Relaxed structures: CoCu2

In CoCu2, every Co atom was replaced by Ni, Rh or Ir. Each began in the structure of CoCu2, and the atoms and the lattice relaxed within its symmetry.

RhCu2 (I4/mmm), relaxed in PBE (VASP):
{"group": "I4/mmm", "cell": {"a": 2.655, "c": 10.903}, "sites": [["Cu", "4e", 0, 0, 0.3293], ["Rh", "2a", 0, 0, 0]]}

RhCu2 (I4/mmm), held on the lattice of CoCu2, relaxed in PBE (VASP):
{"group": "I4/mmm", "cell": {"a": 2.493, "c": 11.233}, "sites": [["Cu", "4e", 0, 0, 0.3288], ["Rh", "2a", 0, 0, 0]]}
